Relaxed structures: WMoN2

One point defect at a time was put into WMoN2: Mo vacancy (site 2 of 2); W vacancy (site 1 of 2). The perfect cell has 32 atoms. Its lattice was held, and the atoms relaxed.

WMoN2 (P3m1), relaxed in PBE (VASP):
{"group": "P3m1", "cell": {"a": 2.861, "c": 11.521}, "sites": [["Mo", "1a", 0, 0, 0.7515], ["Mo", "1a", 0, 0, 0.9976], ["N", "1b", "1/3", "2/3", 0.6288], ["N", "1b", "1/3", "2/3", 0.8718], ["N", "1c", "2/3", "1/3", 0.1309], ["N", "1c", "2/3", "1/3", 0.3687], ["W", "1a", 0, 0, 0.2487], ["W", "1a", 0, 0, 0.5021]]}

A neutral Mo vacancy (site 2 of 2) in WMoN2 (P3m1), 32-atom cell, relaxed in PBE (VASP):
{"group": "P3m1", "cell": {"a": 5.722, "c": 11.521}, "sites": [["Mo", "1a", 0, 0, 0.2391], ["Mo", "3d", 0.0034, 0.5017, 0.0032], ["Mo", "3d", 0.0059, 0.503, 0.2467], ["N", "1b", "1/3", "2/3", 0.6332], ["N", "1b", "1/3", "2/3", 0.8707], ["N", "1c", "2/3", "1/3", 0.1239], ["N", "1c", "2/3", "1/3", 0.3693], ["N", "3d", 0.1666, 0.3332, 0.3705], ["N", "3d", 0.1673, 0.3346, 0.1269], ["N", "3d", 0.3328, 0.1664, 0.6335], ["N", "3d", 0.3364, 0.1682, 0.8698], ["W", "1a", 0, 0, 0.4968], ["W", "1a", 0, 0, 0.7588], ["W", "3d", 0.0002, 0.5001, 0.4981], ["W", "3d", 0.502, 0.0039, 0.7532]]}

A neutral W vacancy (site 1 of 2) in WMoN2 (P3m1), 32-atom cell, relaxed in PBE (VASP):
{"group": "P3m1", "cell": {"a": 5.722, "c": 11.521}, "sites": [["Mo", "1a", 0, 0, 0.2484], ["Mo", "1a", 0, 0, 0.9846], ["Mo", "3d", 0.0017, 0.5009, 0.2487], ["Mo", "3d", 0.5015, 0.0031, 0.9988], ["N", "1b", "1/3", "2/3", 0.6356], ["N", "1b", "1/3", "2/3", 0.867], ["N", "1c", "2/3", "1/3", 0.1296], ["N", "1c", "2/3", "1/3", 0.3739], ["N", "3d", 0.1665, 0.3331, 0.3694], ["N", "3d", 0.1671, 0.3342, 0.1303], ["N", "3d", 0.3338, 0.1669, 0.8724], ["N", "3d", 0.3352, 0.1676, 0.6268], ["W", "1a", 0, 0, 0.5142], ["W", "3d", 0.0035, 0.5018, 0.5005], ["W", "3d", 0.5013, 0.0027, 0.7516]]}
